Relaxed structures: BiSb5S2Te7

In BiSb5S2Te7, every Sb atom was replaced by As or In. Each began in the structure of BiSb5S2Te7, and the atoms and the lattice relaxed within its symmetry.

BiSb5S2Te7 (Cm), relaxed in r2SCAN+D3(BJ) (VASP):
{"group": "Cm", "cell": {"a": 21.886, "b": 4.216, "c": 10.433, "beta": 102.49}, "sites": [["Bi", "2a", 0.2931, 0.5, 0.1866], ["S", "2a", 0.1686, 0.5, 0.0045], ["S", "2a", 0.4176, 0, 0.6764], ["Sb", "2a", 0.0309, 0.5, 0.7994], ["Sb", "2a", 0.1338, 0, 0.1675], ["Sb", "2a", 0.1971, 0, 0.8215], ["Sb", "2a", 0.3736, 0.5, 0.8038], ["Sb", "2a", 0.4658, 0, 0.1991], ["Te", "2a", 0.0702, 0, 0.6327], ["Te", "2a", 0.0973, 0.5, 0.3421], ["Te", "2a", 0.235, 0.5, 0.6542], ["Te", "2a", 0.2574, 0, 0.3627], ["Te", "2a", 0.3347, 0, 0.9848], ["Te", "2a", 0.4255, 0.5, 0.3646], ["Te", "2a", 0.4995, 0.5, 0.0003]]}

BiAs5S2Te7 (Cm), relaxed in r2SCAN+D3(BJ) (VASP):
{"group": "Cm", "cell": {"a": 20.888, "b": 4.016, "c": 10.131, "beta": 102.25}, "sites": [["As", "2a", 0.0325, 0.5, 0.8049], ["As", "2a", 0.131, 0, 0.1938], ["As", "2a", 0.3045, 0.5, 0.1709], ["As", "2a", 0.373, 0.5, 0.8416], ["As", "2a", 0.4753, 0, 0.2018], ["Bi", "2a", 0.2103, 0, 0.8142], ["S", "2a", 0.0801, 0.5, 0.3223], ["S", "2a", 0.3321, 0, 0.0022], ["Te", "2a", 0.0654, 0, 0.6401], ["Te", "2a", 0.161, 0.5, 0.0227], ["Te", "2a", 0.2452, 0.5, 0.6291], ["Te", "2a", 0.263, 0, 0.3313], ["Te", "2a", 0.4037, 0, 0.6732], ["Te", "2a", 0.4245, 0.5, 0.3519], ["Te", "2a", 0.4984, 0.5, 0]]}

BiIn5S2Te7 (Cm), held on the lattice of BiSb5S2Te7, relaxed in rVV10 (our DFT code) (doubtful):
{"group": "Cm", "cell": {"a": 22.406, "b": 4.316, "c": 10.373, "beta": 102.98}, "sites": [["Bi", "2a", 0.2928, 0.5, 0.1666], ["In", "2a", 0.027, 0.5, 0.7922], ["In", "2a", 0.1257, 0, 0.1864], ["In", "2a", 0.1935, 0, 0.8166], ["In", "2a", 0.3692, 0.5, 0.7756], ["In", "2a", 0.4576, 0, 0.2487], ["S", "2a", 0.1785, 0.5, 0.9798], ["S", "2a", 0.4101, 0, 0.6714], ["Te", "2a", 0.0138, 0, 0.9883], ["Te", "2a", 0.0722, 0, 0.6432], ["Te", "2a", 0.089, 0.5, 0.3419], ["Te", "2a", 0.2411, 0.5, 0.6598], ["Te", "2a", 0.2511, 0, 0.3366], ["Te", "2a", 0.3611, 0, 0.0021], ["Te", "2a", 0.4172, 0.5, 0.3905]]}

BiIn5S2Te7 (Cm), held on the lattice of BiSb5S2Te7, relaxed in r2SCAN+D3(BJ) (VASP):
{"group": "Cm", "cell": {"a": 21.879, "b": 4.214, "c": 10.44, "beta": 102.44}, "sites": [["Bi", "2a", 0.211, 0, 0.8431], ["In", "2a", 0.0488, 0.5, 0.7526], ["In", "2a", 0.1257, 0, 0.2154], ["In", "2a", 0.3029, 0.5, 0.1867], ["In", "2a", 0.3808, 0.5, 0.8058], ["In", "2a", 0.4648, 0, 0.2004], ["S", "2a", 0.0831, 0.5, 0.3123], ["S", "2a", 0.3214, 0, 0.0327], ["Te", "2a", 0.09, 0, 0.6158], ["Te", "2a", 0.139, 0.5, 0.9978], ["Te", "2a", 0.2527, 0, 0.3347], ["Te", "2a", 0.2548, 0.5, 0.6781], ["Te", "2a", 0.4181, 0, 0.6586], ["Te", "2a", 0.4242, 0.5, 0.352], ["Te", "2a", 0.4827, 0.5, 0.0142]]}
